Relaxed structures: MgNi2Si2

In MgNi2Si2, one Si atom in 10 was replaced by Zn, Ge or In. All runs used one cell of 25 atoms, in which the atoms and the lattice relaxed.

MgNi2Si2 (I4/mmm), relaxed in PBEsol:
{"group": "I4/mmm", "cell": {"a": 3.813, "c": 9.476}, "sites": [["Mg", "2a", 0, 0, 0], ["Ni", "4d", 0, 0.5, 0.25], ["Si", "4e", 0, 0, 0.3778]]}

MgNi2Si2 (I4/mmm), relaxed in r2SCAN+rVV10:
{"group": "I4/mmm", "cell": {"a": 3.795, "c": 9.536}, "sites": [["Mg", "2a", 0, 0, 0], ["Ni", "4d", 0, 0.5, 0.25], ["Si", "4e", 0, 0, 0.3787]]}

MgNi2Si2 (I4/mmm), relaxed in HSE06:
{"group": "I4/mmm", "cell": {"a": 3.839, "c": 9.382}, "sites": [["Mg", "2a", 0, 0, 0], ["Ni", "4d", 0, 0.5, 0.25], ["Si", "4e", 0, 0, 0.3768]]}

MgNi2Si2 (I4/mmm), relaxed in HSEsol:
{"group": "I4/mmm", "cell": {"a": 3.802, "c": 9.357}, "sites": [["Mg", "2a", 0, 0, 0], ["Ni", "4d", 0, 0.5, 0.25], ["Si", "4e", 0, 0, 0.3768]]}

Zn substituting for Si in MgNi2Si2 (I4/mmm), 1 in 10, relaxed in r2SCAN:
{"group": "I4", "cell": {"a": 8.48, "c": 9.656}, "sites": [["Mg", "2a", 0, 0, 0.5968], ["Mg", "8c", 0.101, 0.7008, 0.099], ["Ni", "4b", 0, 0.5, 0.3514], ["Ni", "8c", 0.1004, 0.2018, 0.8463], ["Ni", "8c", 0.1017, 0.2051, 0.3576], ["Si", "2a", 0, 0, 0.9705], ["Si", "8c", 0.1012, 0.6987, 0.4806], ["Si", "8c", 0.1018, 0.698, 0.7207], ["Zn", "2a", 0, 0, 0.2131]]}

Zn substituting for Si in MgNi2Si2 (I4/mmm), 1 in 10, relaxed in PBEsol:
{"group": "I4", "cell": {"a": 8.489, "c": 9.596}, "sites": [["Mg", "2a", 0, 0, 0.5979], ["Mg", "8c", 0.1009, 0.701, 0.0991], ["Ni", "4b", 0, 0.5, 0.3516], ["Ni", "8c", 0.1006, 0.2023, 0.846], ["Ni", "8c", 0.1013, 0.2043, 0.3575], ["Si", "2a", 0, 0, 0.9691], ["Si", "8c", 0.1014, 0.6987, 0.4803], ["Si", "8c", 0.102, 0.6976, 0.7215], ["Zn", "2a", 0, 0, 0.2121]]}

Zn substituting for Si in MgNi2Si2 (I4/mmm), 1 in 10, relaxed in r2SCAN+rVV10:
{"group": "I4", "cell": {"a": 8.441, "c": 9.668}, "sites": [["Mg", "2a", 0, 0, 0.5972], ["Mg", "8c", 0.1009, 0.7009, 0.0991], ["Ni", "4b", 0, 0.5, 0.3514], ["Ni", "8c", 0.1004, 0.2018, 0.8463], ["Ni", "8c", 0.1016, 0.2047, 0.3574], ["Si", "2a", 0, 0, 0.9711], ["Si", "8c", 0.1013, 0.6987, 0.481], ["Si", "8c", 0.1019, 0.6978, 0.7203], ["Zn", "2a", 0, 0, 0.2125]]}

Zn substituting for Si in MgNi2Si2 (I4/mmm), 1 in 10, relaxed in HSE06:
{"group": "I4", "cell": {"a": 8.512, "c": 9.586}, "sites": [["Mg", "2a", 0, 0, 0.598], ["Mg", "8c", 0.1015, 0.6993, 0.0971], ["Ni", "4b", 0, 0.5, 0.3518], ["Ni", "8c", 0.1008, 0.202, 0.8456], ["Ni", "8c", 0.102, 0.2074, 0.3595], ["Si", "2a", 0, 0, 0.9681], ["Si", "8c", 0.1018, 0.6978, 0.721], ["Si", "8c", 0.1022, 0.6981, 0.4807], ["Zn", "2a", 0, 0, 0.2149]]}

Zn substituting for Si in MgNi2Si2 (I4/mmm), 1 in 10, relaxed in HSEsol:
{"group": "I4", "cell": {"a": 8.434, "c": 9.544}, "sites": [["Mg", "2a", 0, 0, 0.598], ["Mg", "8c", 0.1012, 0.6999, 0.0977], ["Ni", "4b", 0, 0.5, 0.3519], ["Ni", "8c", 0.1009, 0.2019, 0.8459], ["Ni", "8c", 0.1017, 0.2066, 0.3586], ["Si", "2a", 0, 0, 0.9684], ["Si", "8c", 0.1016, 0.6978, 0.7212], ["Si", "8c", 0.1019, 0.6984, 0.4804], ["Zn", "2a", 0, 0, 0.2144]]}

Ge substituting for Si in MgNi2Si2 (I4/mmm), 1 in 10, relaxed in r2SCAN:
{"group": "I4", "cell": {"a": 8.539, "c": 9.568}, "sites": [["Ge", "2a", 0, 0, 0.2172], ["Mg", "2a", 0, 0, 0.6018], ["Mg", "8c", 0.1018, 0.6971, 0.0974], ["Ni", "4b", 0, 0.5, 0.3509], ["Ni", "8c", 0.1005, 0.2014, 0.8481], ["Ni", "8c", 0.1008, 0.2029, 0.3547], ["Si", "2a", 0, 0, 0.9706], ["Si", "8c", 0.1008, 0.6987, 0.7223], ["Si", "8c", 0.1009, 0.6993, 0.4796]]}

Ge substituting for Si in MgNi2Si2 (I4/mmm), 1 in 10, relaxed in PBEsol:
{"group": "I4", "cell": {"a": 8.549, "c": 9.504}, "sites": [["Ge", "2a", 0, 0, 0.2175], ["Mg", "2a", 0, 0, 0.6016], ["Mg", "8c", 0.1017, 0.6971, 0.0977], ["Ni", "4b", 0, 0.5, 0.3509], ["Ni", "8c", 0.1005, 0.2016, 0.848], ["Ni", "8c", 0.1007, 0.2026, 0.3546], ["Si", "2a", 0, 0, 0.9696], ["Si", "8c", 0.1009, 0.6992, 0.479], ["Si", "8c", 0.101, 0.6986, 0.723]]}

Ge substituting for Si in MgNi2Si2 (I4/mmm), 1 in 10, relaxed in r2SCAN+rVV10:
{"group": "I4", "cell": {"a": 8.505, "c": 9.572}, "sites": [["Ge", "2a", 0, 0, 0.2167], ["Mg", "2a", 0, 0, 0.6017], ["Mg", "8c", 0.1017, 0.6972, 0.0976], ["Ni", "4b", 0, 0.5, 0.3509], ["Ni", "8c", 0.1004, 0.2014, 0.848], ["Ni", "8c", 0.1007, 0.2027, 0.3547], ["Si", "2a", 0, 0, 0.971], ["Si", "8c", 0.101, 0.6986, 0.722], ["Si", "8c", 0.101, 0.6991, 0.4799]]}

Ge substituting for Si in MgNi2Si2 (I4/mmm), 1 in 10, relaxed in HSE06:
{"group": "I4", "cell": {"a": 8.611, "c": 9.411}, "sites": [["Ge", "2a", 0, 0, 0.2174], ["Mg", "2a", 0, 0, 0.6012], ["Mg", "8c", 0.1017, 0.6971, 0.0978], ["Ni", "4b", 0, 0.5, 0.3514], ["Ni", "8c", 0.1004, 0.202, 0.8477], ["Ni", "8c", 0.1006, 0.2029, 0.355], ["Si", "2a", 0, 0, 0.967], ["Si", "8c", 0.1009, 0.6994, 0.4783], ["Si", "8c", 0.1012, 0.6984, 0.7242]]}

Ge substituting for Si in MgNi2Si2 (I4/mmm), 1 in 10, relaxed in HSEsol:
{"group": "I4", "cell": {"a": 8.525, "c": 9.384}, "sites": [["Ge", "2a", 0, 0, 0.2176], ["Mg", "2a", 0, 0, 0.6013], ["Mg", "8c", 0.1017, 0.6973, 0.0978], ["Ni", "4b", 0, 0.5, 0.3513], ["Ni", "8c", 0.1005, 0.2017, 0.8479], ["Ni", "8c", 0.1007, 0.2028, 0.3547], ["Si", "2a", 0, 0, 0.968], ["Si", "8c", 0.1008, 0.6994, 0.4782], ["Si", "8c", 0.101, 0.6985, 0.7241]]}

In substituting for Si in MgNi2Si2 (I4/mmm), 1 in 10, relaxed in r2SCAN:
{"group": "I4", "cell": {"a": 8.576, "c": 9.726}, "sites": [["In", "2a", 0, 0, 0.2142], ["Mg", "2a", 0, 0, 0.598], ["Mg", "8c", 0.1055, 0.689, 0.0944], ["Ni", "4b", 0, 0.5, 0.3528], ["Ni", "8c", 0.1007, 0.2046, 0.841], ["Ni", "8c", 0.104, 0.2125, 0.3677], ["Si", "2a", 0, 0, 0.9532], ["Si", "8c", 0.1042, 0.6949, 0.7221], ["Si", "8c", 0.1047, 0.6961, 0.482]]}

In substituting for Si in MgNi2Si2 (I4/mmm), 1 in 10, relaxed in PBEsol:
{"group": "I4", "cell": {"a": 8.58, "c": 9.665}, "sites": [["In", "2a", 0, 0, 0.213], ["Mg", "2a", 0, 0, 0.5983], ["Mg", "8c", 0.1052, 0.6897, 0.0949], ["Ni", "4b", 0, 0.5, 0.353], ["Ni", "8c", 0.1008, 0.2052, 0.8403], ["Ni", "8c", 0.1033, 0.2116, 0.3681], ["Si", "2a", 0, 0, 0.9516], ["Si", "8c", 0.1046, 0.6944, 0.7228], ["Si", "8c", 0.105, 0.6957, 0.4816]]}

In substituting for Si in MgNi2Si2 (I4/mmm), 1 in 10, relaxed in r2SCAN+rVV10:
{"group": "I4", "cell": {"a": 8.534, "c": 9.74}, "sites": [["In", "2a", 0, 0, 0.2137], ["Mg", "2a", 0, 0, 0.5985], ["Mg", "8c", 0.1055, 0.6893, 0.0944], ["Ni", "4b", 0, 0.5, 0.3529], ["Ni", "8c", 0.1006, 0.2046, 0.8408], ["Ni", "8c", 0.1037, 0.2119, 0.3678], ["Si", "2a", 0, 0, 0.9541], ["Si", "8c", 0.1046, 0.6946, 0.7217], ["Si", "8c", 0.1049, 0.6959, 0.4824]]}

In substituting for Si in MgNi2Si2 (I4/mmm), 1 in 10, relaxed in HSE06:
{"group": "I4", "cell": {"a": 8.685, "c": 9.508}, "sites": [["In", "2a", 0, 0, 0.2144], ["Mg", "2a", 0, 0, 0.5972], ["Mg", "8c", 0.1045, 0.6892, 0.0949], ["Ni", "4b", 0, 0.5, 0.3538], ["Ni", "8c", 0.1013, 0.206, 0.841], ["Ni", "8c", 0.1044, 0.2137, 0.3679], ["Si", "2a", 0, 0, 0.9456], ["Si", "8c", 0.1035, 0.6953, 0.7246], ["Si", "8c", 0.1039, 0.6973, 0.4804]]}

In substituting for Si in MgNi2Si2 (I4/mmm), 1 in 10, relaxed in HSEsol:
{"group": "I4", "cell": {"a": 8.604, "c": 9.47}, "sites": [["In", "2a", 0, 0, 0.215], ["Mg", "2a", 0, 0, 0.5975], ["Mg", "8c", 0.1045, 0.69, 0.0948], ["Ni", "4b", 0, 0.5, 0.3536], ["Ni", "8c", 0.1013, 0.2057, 0.8413], ["Ni", "8c", 0.1043, 0.2132, 0.3674], ["Si", "2a", 0, 0, 0.9472], ["Si", "8c", 0.1034, 0.6953, 0.7247], ["Si", "8c", 0.1039, 0.6971, 0.4801]]}
